Tetragonal Ba2Au5Sb2P from first principles

Ba2Au5Sb2P was built from Ba2Au5As3 (P-4m2) by replacing 66.7% of the As by Sb in an ordered pattern, then replacing As by P.

How was it computed?
We optimised the atoms and lattice with plane-wave r2SCAN in VASP, keeping the symmetry. For comparison we relaxed it with PBEsol (VASP) and the machine-learned potential MACE-MPA-0.

Computing times, on virtual CPUs of a shared Intel Xeon server
Method | k-points | One run
r2SCAN (VASP) | 7×7×4 | 2.5 min on 4 CPUs
PBEsol (VASP) | 7×7×4 | 4.3 min on 1 CPU
rSCAN (VASP) | 7×7×4 | 6.5 min on 2 CPUs
HSE06 (VASP) | 6×6×4 | 15 min on 16 CPUs
MACE-MPA-0 | n/a | under 1 s on 1 CPU
One run is the wall time to compute the 10-atom cell from scratch, at fixed geometry with those k-points, plus any analysis of its bands, orbitals and charges, which differs between methods. HSE06 (VASP) takes its exact exchange from every second k-point along each axis.

The formation energy's elemental references include orthorhombic P. The density of states is a broadened average over interpolated bands, and can be 20% or more from the value at the Fermi level itself.

Where are the atoms?
data_Ba2Au5Sb2P
_symmetry_space_group_name_H-M 'P-4m2'
_symmetry_Int_Tables_number 115
_cell_length_a 5.107
_cell_length_b 5.107
_cell_length_c 9.844
_cell_angle_alpha 90
_cell_angle_beta 90
_cell_angle_gamma 90
loop_
_atom_site_label
_atom_site_fract_x
_atom_site_fract_y
_atom_site_fract_z
P1 0 0 0.5
Sb1 0.5 0 0.3954
Ba1 0 0.5 0.2374
Au1 0 0 0
Au2 0.5 0.5 0
Au3 0.5 0.5 0.5
Au4 0.5 0 0.1218

What does the calculation predict?
Property | r2SCAN | PBEsol | MACE-MPA-0
Formation energy (eV/atom) | −0.548 | −0.476 | −0.472
Volume per atom (Å³) | 25.67 | 24.77 | 26.50
Density of states at E_F (states/eV per atom) | 0.25 | 0.27 | n/a

It has no band gap in r2SCAN. It has none in HSE06 either. With 9×9×5 k-points in place of 7×7×4, r2SCAN gives a density of states at E_F of 0.28 states/eV per atom.

What is known of its stability?
At 0 K, MACE-MPA-0 finds it unstable, with imaginary vibration at the zone centre (down to 28i cm⁻¹).